Relaxed structures from a DFT study of Pb on B's site in BN (P63/mmc)

They can include metastable forms and reference structures, such as a clean host or a free molecule. Learned potentials proposed many of the starting structures, and made any amorphous part.

A periodic cell (B99N100Pb, charge -2, atomic moments summing to 0.5 μB), relaxed in r2SCAN+rVV10:
200
Lattice="12.5026 0 0 6.2513 10.8276 0 0 0 13.0573" pbc="T T T"
N 11.039 0.587 0.529
N 12.513 3.138 0.53
B 9.94 1.4 0.987
B 11.259 3.683 0.988
N 9.997 2.889 1.092
B 13.733 3.651 1.139
B 17.455 10.1 1.136
N 2.484 2.893 1.343
N 6.237 9.391 1.334
B 2.503 1.426 1.439
B 8.768 3.599 1.402
B 7.516 10.109 1.436
N 1.327 0.675 1.534
N 3.778 0.718 1.51
N 8.739 0.722 1.462
N 7.509 2.886 1.537
B 3.731 3.602 1.506
N 8.755 5.045 1.537
N 11.245 5.062 1.46
N 13.755 5.063 1.518
B 12.502 5.775 1.546
B 6.246 7.958 1.502
N 8.768 9.359 1.509
N 16.245 9.375 1.516
B 15.002 10.104 1.547
N 6.259 0.72 1.647
B 5.01 1.44 1.573
B 7.505 1.442 1.564
N 4.999 2.886 1.58
B 6.253 3.606 1.581
N 3.751 5.051 1.583
N 6.253 5.05 1.589
B 5.001 5.773 1.592
B 7.504 5.773 1.581
B 10.004 5.771 1.563
B 15.001 5.771 1.618
N 5.001 7.217 1.579
N 7.5 7.218 1.578
N 10.007 7.21 1.647
B 8.758 7.932 1.573
B 16.254 7.941 1.616
B 10.005 10.102 1.567
N 12.505 7.215 1.686
N 15.005 7.216 1.694
B 11.255 7.936 1.669
B 13.756 7.937 1.695
N 11.258 9.38 1.671
N 13.755 9.382 1.687
B 12.506 10.103 1.669
Pb 12.175 1.623 2.583
B 6.248 0.724 4.905
N 4.996 1.445 4.909
N 7.5 1.444 4.938
B 4.997 2.889 4.901
B 7.501 2.888 4.921
N 3.748 3.61 4.946
N 6.249 3.609 4.873
B 3.747 5.054 4.914
B 6.249 5.054 4.866
B 8.751 5.052 4.919
N 4.998 5.776 4.875
N 7.5 5.774 4.869
N 10.001 5.774 4.935
N 15 5.776 4.937
B 4.997 7.22 4.91
B 7.498 7.22 4.895
B 9.998 7.218 4.9
B 12.499 7.217 4.921
B 15 7.22 4.918
N 6.248 7.941 4.941
N 8.748 7.942 4.903
N 11.248 7.941 4.902
N 13.749 7.942 4.916
N 16.25 7.942 4.937
B 11.248 9.386 4.902
B 13.752 9.387 4.923
N 9.996 10.108 4.939
N 12.498 10.107 4.906
B 3.744 0.724 4.969
B 8.753 0.725 5.03
N 8.752 3.608 4.972
B 11.25 5.049 5.028
B 13.752 5.052 5.023
N 12.5 5.774 4.984
B 8.745 9.386 4.966
B 16.253 9.385 5.023
N 15.001 10.108 4.986
N 2.497 1.446 5.091
B 2.5 2.893 5.072
B 9.999 2.889 5.119
B 6.244 9.381 5.07
N 7.497 10.106 5.092
B 1.253 0.719 5.219
B 11.251 0.715 5.228
N 9.995 1.445 5.176
B 12.508 2.891 5.226
N 11.248 3.614 5.175
N 13.759 3.617 5.157
N 17.499 10.095 5.16
N 12.508 1.439 5.377
B 6.253 3.606 8.142
N 6.253 5.051 8.124
B 5.001 5.773 8.143
B 7.504 5.773 8.139
N 7.503 7.217 8.149
N 3.752 0.719 8.207
N 6.253 0.719 8.164
N 8.752 0.719 8.23
B 5.001 1.44 8.178
B 7.505 1.44 8.189
N 2.502 2.885 8.246
N 5.002 2.885 8.155
N 7.503 2.885 8.157
B 3.749 3.605 8.189
B 8.756 3.606 8.196
N 3.752 5.05 8.159
N 8.754 5.051 8.154
N 11.254 5.052 8.231
N 13.754 5.051 8.23
B 10.006 5.771 8.187
B 12.504 5.771 8.223
B 15.002 5.771 8.19
N 5.002 7.217 8.156
N 10.004 7.217 8.161
N 12.504 7.216 8.18
N 15.004 7.216 8.171
B 6.253 7.942 8.187
B 8.754 7.939 8.174
B 11.254 7.937 8.174
B 13.754 7.938 8.181
B 16.254 7.941 8.189
N 6.253 9.382 8.243
N 8.754 9.382 8.205
N 11.254 9.381 8.168
N 13.754 9.381 8.18
N 16.254 9.382 8.228
B 10.003 10.104 8.2
B 12.504 10.103 8.175
B 15.005 10.104 8.223
N 1.253 0.719 8.306
N 11.252 0.72 8.315
B 2.499 1.441 8.268
B 10.006 1.441 8.29
B 12.502 1.443 8.348
N 10.003 2.886 8.257
N 12.504 2.887 8.318
B 11.256 3.605 8.29
B 13.751 3.605 8.286
B 7.502 10.106 8.268
B 17.505 10.108 8.282
N 7.497 1.446 11.314
B 5 2.89 11.332
B 7.505 2.89 11.296
N 3.758 3.613 11.316
N 6.251 3.612 11.315
N 8.746 3.613 11.258
B 3.751 5.053 11.326
B 6.251 5.054 11.319
B 8.752 5.051 11.295
N 5.002 5.774 11.324
N 7.499 5.774 11.312
N 9.998 5.778 11.314
N 15.006 5.778 11.329
B 5.001 7.219 11.325
B 7.499 7.219 11.329
N 6.252 7.933 11.316
N 16.252 7.936 11.328
B 3.739 0.729 11.383
B 6.251 0.727 11.362
B 8.768 0.736 11.381
N 2.504 1.447 11.391
N 5 1.446 11.357
B 2.494 2.893 11.387
B 10.013 2.882 11.368
B 11.249 5.033 11.384
B 13.757 5.037 11.396
N 12.502 5.773 11.412
B 9.998 7.217 11.36
B 12.502 7.211 11.407
B 15.005 7.218 11.351
N 8.749 7.94 11.354
N 11.251 7.941 11.404
N 13.752 7.941 11.395
B 6.243 9.388 11.385
B 8.74 9.392 11.382
B 11.248 9.387 11.405
B 13.759 9.389 11.405
B 16.27 9.389 11.393
N 7.5 10.102 11.39
N 10.001 10.107 11.388
N 12.502 10.107 11.402
N 15.004 10.107 11.408
B 1.218 0.741 11.465
N 9.992 1.452 11.45
N 11.24 3.614 11.452
N 13.774 3.618 11.455
N 17.507 10.084 11.452
N 12.518 1.435 11.589
B 11.263 0.71 11.931
B 12.519 2.885 11.933

A periodic cell (B99N100Pb, atomic moments summing to 0.7 μB), relaxed in r2SCAN+rVV10:
200
Lattice="12.5026 0 0 6.2513 10.8276 0 0 0 13.0573" pbc="T T T"
Pb 12.664 1.481 0.636
N 6.247 0.721 1.642
N 7.495 2.892 1.634
B 6.247 3.612 1.635
N 6.248 5.054 1.614
N 8.746 5.057 1.631
B 7.496 5.774 1.621
N 7.5 7.215 1.645
N 10.002 7.222 1.617
B 11.251 7.942 1.636
N 11.257 9.381 1.643
B 12.5 10.106 1.646
N 11.1 0.635 1.713
B 5.017 1.447 1.711
B 7.48 1.448 1.678
B 9.946 1.431 1.744
N 5 2.891 1.687
N 9.998 2.894 1.714
B 8.749 3.612 1.653
N 3.751 5.056 1.702
B 5 5.774 1.65
B 9.989 5.792 1.666
B 15.012 5.793 1.739
N 5 7.216 1.663
N 12.5 7.229 1.657
N 14.998 7.221 1.675
B 6.251 7.941 1.687
B 8.757 7.924 1.67
B 13.749 7.942 1.664
B 16.243 7.925 1.71
N 13.742 9.381 1.655
B 14.984 10.099 1.734
N 3.798 0.715 1.83
N 8.7 0.718 1.758
B 3.747 3.61 1.763
N 11.231 5.1 1.777
N 13.769 5.104 1.847
B 12.499 5.796 1.767
N 8.78 9.346 1.787
N 16.219 9.347 1.783
N 6.254 9.381 1.77
B 10.017 10.097 1.759
B 17.46 10.066 1.778
N 2.505 2.891 1.918
B 11.236 3.668 1.856
B 7.546 10.063 1.924
B 2.563 1.421 2.005
N 12.495 3.054 2.026
B 13.762 3.677 1.973
N 1.391 0.632 2.136
B 1.248 0.724 4.941
B 6.254 0.723 4.925
B 8.755 0.723 4.912
B 11.258 0.724 4.921
N 5.004 1.444 4.944
N 7.503 1.444 4.918
N 10.004 1.444 4.916
B 5.003 2.888 4.94
B 7.504 2.888 4.915
B 10.005 2.887 4.92
B 12.504 2.884 4.937
N 6.253 3.61 4.922
N 8.753 3.61 4.916
N 11.253 3.61 4.942
B 3.753 5.053 4.942
B 6.253 5.053 4.919
B 8.754 5.053 4.917
B 11.254 5.052 4.936
N 5.003 5.775 4.927
N 7.503 5.774 4.916
N 10.003 5.775 4.928
N 12.504 5.775 4.943
N 15.006 5.775 4.947
B 5.003 7.218 4.925
B 7.503 7.218 4.925
B 10.004 7.218 4.927
B 12.504 7.218 4.928
B 15.005 7.219 4.93
N 6.253 7.939 4.929
N 8.754 7.939 4.934
N 11.254 7.94 4.924
N 13.755 7.94 4.923
N 16.255 7.94 4.926
B 6.253 9.384 4.934
B 8.753 9.384 4.944
B 11.254 9.384 4.928
B 13.755 9.384 4.918
B 16.256 9.385 4.918
N 10.004 10.106 4.946
N 12.504 10.106 4.921
N 15.005 10.106 4.918
N 17.506 10.105 4.924
B 3.752 0.723 4.955
N 2.504 1.444 4.969
N 12.503 1.444 4.965
B 2.502 2.888 4.963
N 3.754 3.61 4.957
N 13.755 3.61 4.962
B 13.755 5.053 4.95
N 7.503 10.104 4.956
N 1.252 0.718 8.07
N 3.752 0.719 8.12
N 8.752 0.718 8.117
N 11.251 0.718 8.065
B 2.502 1.441 8.088
B 5.002 1.44 8.138
B 7.502 1.44 8.136
B 10.001 1.441 8.084
B 12.502 1.44 8.056
N 2.5 2.885 8.102
N 5.001 2.885 8.148
N 7.502 2.884 8.146
N 10.002 2.885 8.098
N 12.502 2.885 8.069
B 3.751 3.606 8.131
B 8.751 3.607 8.128
B 11.251 3.607 8.086
B 13.753 3.607 8.088
N 3.749 5.05 8.149
N 8.751 5.05 8.146
N 11.251 5.05 8.12
N 13.751 5.05 8.121
B 10.001 5.772 8.137
B 12.501 5.772 8.128
B 15.002 5.772 8.139
N 5 7.215 8.146
N 7.5 7.216 8.146
B 6.25 7.937 8.129
B 8.751 7.937 8.137
B 16.252 7.937 8.137
N 6.251 9.381 8.1
N 8.753 9.381 8.12
N 16.253 9.38 8.117
B 7.502 10.101 8.087
B 10.003 10.103 8.127
B 15.002 10.102 8.124
B 17.503 10.101 8.085
N 6.252 0.719 8.15
B 6.251 3.606 8.153
N 6.25 5.05 8.161
B 4.999 5.772 8.153
B 7.5 5.772 8.152
N 10.001 7.216 8.151
N 12.501 7.216 8.153
N 15.002 7.215 8.151
B 11.251 7.937 8.151
B 13.752 7.937 8.15
N 11.253 9.381 8.153
N 13.753 9.381 8.15
B 12.503 10.103 8.15
N 12.499 1.443 10.929
B 1.262 0.714 11.061
B 11.238 0.715 11.078
B 12.501 2.902 11.067
N 2.501 1.443 11.191
N 10.003 1.443 11.219
B 2.505 2.89 11.239
N 11.254 3.609 11.214
N 13.752 3.609 11.201
N 7.503 10.107 11.206
N 17.504 10.107 11.218
B 3.753 0.721 11.327
B 8.751 0.721 11.345
B 9.999 2.889 11.259
B 11.253 5.055 11.34
B 13.753 5.055 11.336
B 6.251 9.38 11.255
B 8.754 9.383 11.333
B 16.252 9.384 11.346
B 6.252 0.722 11.429
N 4.999 1.443 11.403
N 7.504 1.443 11.411
B 5.001 2.887 11.405
B 7.502 2.887 11.411
N 3.748 3.607 11.366
N 6.251 3.609 11.435
N 8.755 3.608 11.374
B 3.75 5.053 11.408
B 6.252 5.053 11.438
B 8.753 5.053 11.409
N 5 5.775 11.437
N 7.502 5.775 11.435
N 10.004 5.774 11.409
N 12.503 5.773 11.378
N 15.002 5.773 11.409
B 5.001 7.219 11.412
B 7.502 7.219 11.408
B 10.003 7.219 11.429
B 12.503 7.219 11.433
B 15.003 7.219 11.433
N 6.252 7.944 11.373
N 8.752 7.943 11.406
N 11.253 7.94 11.441
N 13.753 7.94 11.444
N 16.254 7.942 11.414
B 11.253 9.384 11.429
B 13.754 9.384 11.434
N 10.001 10.107 11.371
N 12.503 10.106 11.441
N 15.005 10.107 11.383

A periodic cell (B47N48Pb, charge -1), relaxed in r2SCAN+rVV10:
96
Lattice="3.7508 -6.4965 6.5286 -7.5016 0 6.5286 -5.001 -8.662 0" pbc="T T T"
Pb -4.967 -7.215 0.715
B -1.263 -5.06 1.715
N -1.251 -3.611 1.692
B -2.505 -2.887 1.735
B -0.001 -2.875 1.689
N -3.748 -3.578 1.794
N -2.526 -1.465 1.761
N -2.499 -5.781 1.9
N 0.006 -1.443 1.858
B -3.691 -9.412 1.961
B -2.447 -7.259 1.99
B -3.763 -5.007 1.998
B -1.295 -0.736 1.951
N -6.398 -8.017 2.136
N -3.594 -8.035 2.202
N -5.011 -5.613 2.186
B -3.749 -12.273 4.749
N -2.495 -11.556 4.697
N 1.258 -5.055 4.674
B -2.501 -10.112 4.85
B -8.756 -7.938 4.843
B 0.007 -5.774 4.826
B -5.003 -1.441 4.817
N -4.993 -11.556 4.896
B -7.499 -10.105 4.935
B -4.998 -10.109 4.942
N -8.754 -9.383 4.872
N -1.25 -9.386 4.862
B -6.25 -7.938 4.937
B -3.756 -7.941 4.932
B -1.251 -7.94 4.907
N -7.512 -7.217 4.946
N 0.004 -7.217 4.851
B -7.507 -5.775 4.932
B -5.003 -5.781 4.936
N -1.241 -5.054 4.923
B -6.255 -3.609 4.91
B -3.751 -3.61 4.944
B -1.245 -3.611 4.924
N -5.004 -2.883 4.904
N -2.497 -2.888 4.946
N -6.25 -9.388 4.969
N -3.746 -9.394 4.954
N -5.003 -7.22 4.99
N -2.496 -7.218 4.965
B -2.498 -5.776 4.956
N -3.748 -5.051 4.969
N -6.259 -5.049 4.966
B -7.492 -11.554 8.035
N -3.759 -7.927 8.045
B -5.003 -7.209 8.012
B -2.508 -7.214 8.041
N -5.013 -5.769 7.985
N -2.514 -5.774 7.983
B -3.759 -5.055 7.975
N -3.743 -3.617 7.987
N -6.246 -12.272 8.075
N -7.485 -10.114 8.081
N -4.998 -10.108 8.123
B -6.24 -9.387 8.08
B -3.76 -9.364 8.147
N -6.238 -7.942 8.063
N -1.264 -7.934 8.123
B -7.48 -7.221 8.146
N -7.505 -5.776 8.131
B -1.269 -5.054 8.084
B -6.264 -5.047 8.052
N -6.253 -3.606 8.099
B -4.989 -2.902 8.094
B -4.986 -11.557 8.178
N -9.965 -10.146 8.248
B -8.729 -9.396 8.205
B -0.015 -7.221 8.214
N -0.05 -5.778 8.234
N -2.525 -10.059 8.297
B -1.257 -9.37 8.25
N -8.697 -7.953 8.287
N -3.753 -12.271 8.369
B -3.798 -13.745 8.456
B -2.499 -11.494 8.496
N -3.75 -5.052 10.815
B -7.503 -14.435 11.037
B -8.753 -12.274 11.044
B -4.997 -5.773 11.029
N -6.258 -13.715 11.213
N -7.506 -11.551 11.191
B -3.751 -7.94 11.238
N -5 -7.214 11.176
N -2.501 -7.214 11.186
B -6.254 -12.27 11.261
B -7.506 -10.107 11.325
B -6.25 -7.936 11.316
N -5.011 -11.548 11.403
B -5.005 -10.104 11.386
N -6.255 -9.381 11.36
N -3.755 -9.378 11.381

A periodic cell (B99N100Pb, charge -1), relaxed in r2SCAN+rVV10:
200
Lattice="12.5026 0 0 6.2513 10.8276 0 0 0 13.0573" pbc="T T T"
Pb 12.527 1.442 0.732
N 6.25 0.721 1.567
B 5.013 1.445 1.644
B 7.488 1.444 1.638
N 5 2.891 1.638
N 7.5 2.89 1.622
B 6.25 3.61 1.606
N 6.25 5.053 1.597
N 8.75 5.053 1.625
B 5.001 5.775 1.622
B 7.5 5.774 1.605
B 9.996 5.786 1.645
N 5.002 7.218 1.647
N 7.5 7.217 1.63
N 10.004 7.22 1.571
N 12.503 7.227 1.592
N 15.001 7.219 1.601
B 8.757 7.93 1.643
B 11.253 7.941 1.575
B 13.752 7.941 1.59
N 11.258 9.382 1.574
N 13.747 9.381 1.582
B 12.503 10.105 1.571
B 3.739 3.604 1.723
B 8.763 3.604 1.692
N 3.752 5.054 1.658
B 12.502 5.79 1.722
B 15.01 5.788 1.675
B 16.246 7.93 1.664
B 6.252 7.954 1.707
B 10.014 10.1 1.703
B 14.991 10.1 1.705
N 3.796 0.716 1.767
N 8.707 0.716 1.755
N 11.236 5.096 1.772
N 13.769 5.098 1.792
N 8.78 9.35 1.76
N 16.224 9.35 1.771
N 2.502 2.889 1.905
N 10.001 2.89 1.862
N 6.252 9.383 1.878
B 2.547 1.411 2.002
B 9.959 1.414 1.959
B 11.258 3.663 1.979
B 13.746 3.666 2.003
B 7.552 10.084 1.988
B 17.455 10.086 1.97
N 1.399 0.635 2.216
N 11.11 0.641 2.155
N 12.501 3.055 2.193
B 1.245 0.725 4.925
B 3.749 0.724 4.934
B 6.252 0.724 4.901
B 8.756 0.724 4.926
B 11.259 0.725 4.924
N 5.002 1.444 4.92
N 7.502 1.444 4.915
B 5.002 2.888 4.92
B 7.503 2.888 4.912
B 10.004 2.887 4.947
B 12.504 2.881 4.93
N 3.754 3.61 4.947
N 6.252 3.61 4.905
N 8.751 3.61 4.931
B 11.254 5.049 4.936
B 13.755 5.049 4.943
B 3.753 5.052 4.928
B 6.253 5.053 4.902
B 8.753 5.052 4.912
N 5.003 5.774 4.914
N 7.503 5.774 4.903
N 10.003 5.775 4.919
N 12.504 5.775 4.93
N 15.006 5.775 4.933
B 5.004 7.218 4.92
B 7.502 7.218 4.916
B 10.002 7.218 4.903
B 12.504 7.216 4.898
B 15.006 7.218 4.913
N 6.253 7.938 4.936
N 8.753 7.939 4.919
N 11.254 7.94 4.889
N 13.755 7.94 4.897
N 16.255 7.939 4.925
B 6.253 9.385 4.949
B 8.749 9.385 4.931
B 11.252 9.385 4.891
B 13.756 9.385 4.893
B 16.258 9.385 4.93
N 10.003 10.105 4.92
N 12.504 10.106 4.886
N 15.005 10.105 4.919
N 2.504 1.445 4.972
N 10 1.445 4.959
N 12.503 1.444 4.982
B 2.501 2.886 4.96
N 11.25 3.611 4.968
N 13.757 3.61 4.975
N 7.502 10.102 4.967
N 17.505 10.103 4.961
N 1.253 0.718 8.028
N 11.251 0.718 8.026
B 12.503 1.442 8.02
N 12.505 2.888 8.03
N 3.754 0.718 8.098
N 6.252 0.718 8.136
N 8.751 0.719 8.098
B 2.502 1.44 8.059
B 5.002 1.44 8.123
B 7.502 1.441 8.122
B 10.003 1.44 8.058
N 2.504 2.885 8.08
N 5.004 2.884 8.136
N 7.503 2.885 8.135
N 10.003 2.885 8.078
B 3.753 3.606 8.117
B 6.253 3.607 8.142
B 8.754 3.606 8.115
B 11.254 3.607 8.06
B 13.755 3.607 8.062
N 8.755 5.05 8.134
N 3.754 5.051 8.135
N 6.255 5.051 8.148
N 11.255 5.052 8.1
N 13.757 5.052 8.103
B 5.005 5.772 8.14
B 7.505 5.772 8.141
B 10.005 5.772 8.124
B 12.506 5.772 8.11
B 15.007 5.772 8.124
N 5.004 7.216 8.13
N 7.506 7.216 8.13
N 10.006 7.216 8.137
N 12.506 7.216 8.136
N 15.006 7.216 8.135
B 6.255 7.937 8.111
B 8.756 7.937 8.122
B 11.256 7.937 8.135
B 13.756 7.938 8.134
B 16.256 7.938 8.12
N 6.253 9.38 8.073
N 8.754 9.38 8.098
N 11.254 9.38 8.134
N 13.754 9.381 8.133
N 16.253 9.381 8.097
B 7.503 10.103 8.056
B 10.003 10.102 8.106
B 12.504 10.102 8.134
B 15.004 10.103 8.105
B 17.505 10.103 8.056
N 12.502 1.445 10.811
B 1.247 0.724 11.023
B 11.255 0.725 11.026
B 12.503 2.885 11.027
N 2.496 1.444 11.171
N 10.006 1.444 11.179
B 2.5 2.888 11.228
B 10.003 2.888 11.234
N 11.255 3.607 11.178
N 13.75 3.607 11.175
B 6.251 9.386 11.225
N 7.5 10.11 11.169
N 17.505 10.111 11.173
B 3.746 0.724 11.311
B 8.757 0.724 11.316
B 11.254 5.049 11.316
B 13.751 5.049 11.315
B 8.749 9.388 11.311
B 16.256 9.389 11.312
N 9.999 10.108 11.346
N 15.005 10.108 11.347
B 6.251 0.723 11.41
N 4.997 1.444 11.388
N 7.505 1.444 11.391
B 4.999 2.888 11.398
B 7.504 2.888 11.401
N 3.747 3.608 11.357
N 6.251 3.609 11.428
N 8.756 3.608 11.361
B 3.749 5.053 11.397
B 6.251 5.054 11.431
B 8.754 5.052 11.4
N 5 5.776 11.424
N 7.502 5.776 11.427
N 10.004 5.773 11.391
N 12.502 5.773 11.35
N 15 5.773 11.388
B 5.001 7.222 11.394
B 7.501 7.221 11.396
B 10.002 7.219 11.41
B 12.502 7.218 11.404
B 15.003 7.219 11.407
N 6.251 7.946 11.351
N 8.751 7.944 11.387
N 11.252 7.941 11.411
N 13.753 7.941 11.409
N 16.254 7.945 11.385
B 11.251 9.386 11.402
B 13.754 9.386 11.402
N 12.502 10.107 11.41

A periodic cell (B47N48Pb, charge -1), relaxed in r2SCAN+rVV10:
96
Lattice="3.7508 -6.4965 6.5286 -7.5016 0 6.5286 -5.001 -8.662 0" pbc="T T T"
Pb -4.639 -7.115 0.648
B -0.011 -2.86 1.733
B -1.287 -0.711 1.733
N -1.263 -3.594 1.795
N -2.535 -1.441 1.795
N 0.003 -1.421 1.814
B -1.276 -5.044 1.86
N -3.759 -3.556 1.944
B -2.515 -2.864 1.851
B -3.706 -9.391 2.022
N -2.505 -5.763 2.117
B -3.783 -4.987 2.143
B -2.455 -7.254 2.188
N -5.035 -5.621 2.192
N -3.616 -8.035 2.4
N -2.506 -11.545 4.742
N 1.242 -5.041 4.732
B -3.762 -12.26 4.799
N -8.765 -9.366 4.846
B -8.765 -7.924 4.764
B -5.015 -1.424 4.815
N -5.006 -11.54 4.931
B -7.511 -10.088 4.928
B -2.511 -10.101 4.905
N -1.259 -9.377 4.916
B -6.259 -7.922 4.943
N -7.517 -7.205 4.876
N -0.005 -7.205 4.922
B -7.515 -5.761 4.888
B -0.005 -5.76 4.9
B -6.266 -3.595 4.928
N -5.018 -2.865 4.937
B -5.008 -10.093 4.968
N -6.26 -9.369 4.954
N -3.756 -9.384 5.014
B -3.765 -7.929 4.969
B -1.259 -7.929 4.982
N -5.016 -7.205 5.028
N -2.504 -7.206 5.045
B -5.015 -5.766 4.983
B -2.508 -5.762 5.032
N -6.27 -5.036 4.982
N -3.76 -5.036 5.029
N -1.252 -5.039 5
B -3.764 -3.593 4.988
B -1.258 -3.596 4.972
N -2.51 -2.871 4.979
B -7.506 -11.534 8.047
N -5.028 -5.752 8.036
N -2.527 -5.756 8.036
B -3.773 -5.037 8.018
N -3.757 -3.598 8.02
N -2.631 -14.497 8.061
N -6.259 -12.252 8.054
B -4.995 -11.535 8.115
N -7.503 -10.092 8.101
N -5.011 -10.085 8.117
B -6.256 -9.367 8.1
N -6.256 -7.923 8.1
N -3.772 -7.909 8.09
B -5.017 -7.192 8.057
B -2.519 -7.197 8.095
B -6.279 -5.032 8.121
B -1.278 -5.035 8.087
B -5.003 -2.882 8.128
B -3.781 -13.717 8.158
N -3.752 -12.248 8.189
B -3.768 -9.348 8.159
N -1.275 -7.917 8.19
B -7.499 -7.203 8.224
B -0.023 -7.2 8.224
N -7.521 -5.759 8.228
N -0.052 -5.758 8.182
N -6.264 -3.593 8.159
N -9.981 -10.124 8.287
N -2.533 -10.047 8.309
B -8.745 -9.377 8.262
B -1.267 -9.352 8.328
B -2.505 -11.494 8.424
N -8.715 -7.936 8.39
N -3.775 -5.038 10.835
B -7.515 -14.423 11.006
B -8.768 -12.257 11.048
N -6.262 -13.701 11.107
B -5.017 -5.758 11.077
B -6.261 -12.257 11.184
N -7.515 -11.534 11.151
N -5.013 -7.199 11.208
N -2.515 -7.2 11.179
N -5.018 -11.536 11.341
B -7.516 -10.095 11.332
B -3.765 -7.926 11.252
B -5.014 -10.092 11.369
N -6.264 -9.37 11.37
N -3.765 -9.364 11.387
B -6.26 -7.923 11.355

A periodic cell (B99N100Pb, charge -1), relaxed in r2SCAN+rVV10:
200
Lattice="12.5026 0 0 6.2513 10.8276 0 0 0 13.0573" pbc="T T T"
Pb 12.778 1.541 0.659
N 6.249 0.723 1.634
N 7.5 2.892 1.631
B 6.249 3.61 1.649
N 6.252 5.054 1.628
N 8.752 5.058 1.624
B 7.502 5.776 1.621
B 9.998 5.789 1.645
N 7.504 7.217 1.644
N 10.005 7.224 1.585
N 12.504 7.229 1.631
B 11.254 7.945 1.605
B 13.753 7.943 1.643
N 11.259 9.384 1.618
N 13.746 9.382 1.634
B 12.503 10.108 1.627
N 11.128 0.649 1.679
N 8.711 0.719 1.748
B 5.011 1.445 1.728
B 7.489 1.446 1.672
B 9.976 1.427 1.74
N 4.999 2.89 1.725
N 10.008 2.897 1.735
B 8.763 3.609 1.654
N 3.753 5.053 1.738
B 5.001 5.775 1.667
N 5.004 7.218 1.667
N 15.001 7.22 1.665
B 8.759 7.934 1.651
B 16.248 7.931 1.707
B 6.257 7.954 1.698
B 14.993 10.103 1.72
B 3.74 3.604 1.834
N 11.239 5.097 1.769
B 12.504 5.792 1.762
B 15.01 5.787 1.754
N 6.262 9.387 1.805
N 8.781 9.355 1.78
N 16.226 9.353 1.779
B 10.015 10.102 1.757
B 17.473 10.092 1.781
N 3.792 0.717 1.859
B 11.26 3.656 1.931
N 13.768 5.099 1.876
B 7.55 10.088 2.004
B 2.547 1.403 2.142
N 2.507 2.891 2.062
B 13.742 3.67 2.108
N 12.489 3.046 2.219
N 1.388 0.626 2.332
B 1.248 0.722 4.93
B 6.255 0.721 4.921
B 8.758 0.722 4.896
B 11.262 0.724 4.915
N 7.505 1.442 4.91
N 10.005 1.443 4.912
B 7.506 2.886 4.91
B 10.007 2.886 4.921
B 12.504 2.879 4.938
N 6.255 3.608 4.931
N 8.754 3.608 4.916
B 11.254 5.048 4.943
B 6.255 5.051 4.923
B 8.755 5.051 4.914
N 5.005 5.773 4.936
N 7.504 5.772 4.916
N 10.004 5.774 4.927
B 5.005 7.216 4.923
B 7.504 7.216 4.923
B 10.004 7.216 4.922
B 12.505 7.215 4.92
B 15.008 7.216 4.926
N 6.254 7.936 4.933
N 8.755 7.937 4.936
N 11.255 7.939 4.917
N 13.756 7.938 4.914
N 16.257 7.938 4.921
B 6.255 9.383 4.938
B 11.254 9.383 4.922
B 13.757 9.383 4.902
B 16.259 9.384 4.902
N 12.506 10.104 4.911
N 15.006 10.104 4.903
N 17.507 10.103 4.92
B 3.752 0.722 4.975
N 2.507 1.444 5.008
N 5.006 1.443 4.96
N 12.503 1.442 4.985
B 2.504 2.885 4.997
B 5.005 2.887 4.957
N 3.758 3.609 4.996
N 11.252 3.609 4.967
N 13.758 3.609 5
B 13.756 5.049 4.969
B 3.755 5.051 4.961
N 12.505 5.773 4.95
N 15.008 5.773 4.961
B 8.751 9.383 4.956
N 7.504 10.098 4.985
N 10.005 10.104 4.955
N 1.256 0.721 8.026
N 11.253 0.721 8.017
B 12.506 1.443 8.016
N 12.505 2.889 8.026
N 3.755 0.722 8.101
N 6.255 0.722 8.142
N 8.755 0.722 8.099
B 2.504 1.443 8.059
B 5.004 1.443 8.127
B 7.506 1.443 8.127
B 10.005 1.443 8.054
N 2.502 2.888 8.08
N 5.003 2.888 8.143
N 7.505 2.887 8.14
N 10.005 2.888 8.076
B 3.752 3.609 8.121
B 8.756 3.609 8.118
B 11.256 3.61 8.058
B 13.754 3.61 8.061
N 3.752 5.053 8.144
N 8.753 5.053 8.139
N 11.254 5.054 8.104
N 13.753 5.054 8.104
B 7.503 5.775 8.148
B 10.004 5.775 8.127
B 12.503 5.775 8.113
B 15.003 5.774 8.13
N 5.002 7.219 8.139
N 7.503 7.219 8.139
N 10.004 7.219 8.142
N 12.504 7.219 8.143
N 15.004 7.218 8.143
B 6.253 7.942 8.117
B 8.753 7.941 8.126
B 11.254 7.941 8.14
B 13.754 7.94 8.141
B 16.254 7.941 8.127
N 6.254 9.384 8.075
N 8.757 9.384 8.101
N 11.257 9.385 8.14
N 13.756 9.384 8.14
N 16.256 9.384 8.099
B 7.506 10.106 8.056
B 10.006 10.106 8.113
B 12.507 10.106 8.14
B 15.006 10.106 8.109
B 17.506 10.106 8.054
B 6.254 3.608 8.15
N 6.252 5.053 8.16
B 5.002 5.775 8.15
N 12.495 1.44 10.798
B 1.248 0.722 10.992
B 11.252 0.721 11.027
B 12.501 2.884 11.001
N 2.501 1.442 11.108
N 13.752 3.607 11.126
N 7.502 10.108 11.149
N 10.007 1.442 11.189
B 2.502 2.886 11.181
B 10.004 2.886 11.238
N 11.256 3.605 11.171
B 6.253 9.384 11.225
N 17.506 10.109 11.183
B 3.747 0.723 11.28
B 8.758 0.722 11.334
N 3.747 3.605 11.335
B 11.256 5.047 11.315
B 13.753 5.046 11.296
N 12.505 5.77 11.348
B 8.75 9.387 11.298
B 16.258 9.387 11.331
N 10.001 10.107 11.333
B 6.252 0.722 11.415
N 4.998 1.442 11.375
N 7.506 1.442 11.403
B 5 2.886 11.387
B 7.505 2.886 11.407
N 6.252 3.607 11.431
N 8.757 3.606 11.366
B 3.751 5.049 11.392
B 6.253 5.052 11.437
B 8.755 5.051 11.404
N 5.001 5.774 11.432
N 7.504 5.775 11.432
N 10.006 5.771 11.394
N 15.002 5.77 11.386
B 5.003 7.219 11.405
B 7.503 7.22 11.399
B 10.003 7.218 11.414
B 12.505 7.215 11.416
B 15.006 7.216 11.421
N 6.253 7.944 11.357
N 8.752 7.944 11.385
N 11.254 7.939 11.422
N 13.755 7.939 11.43
N 16.256 7.942 11.403
B 11.252 9.385 11.411
B 13.756 9.384 11.423
N 12.504 10.105 11.425
N 15.008 10.106 11.369
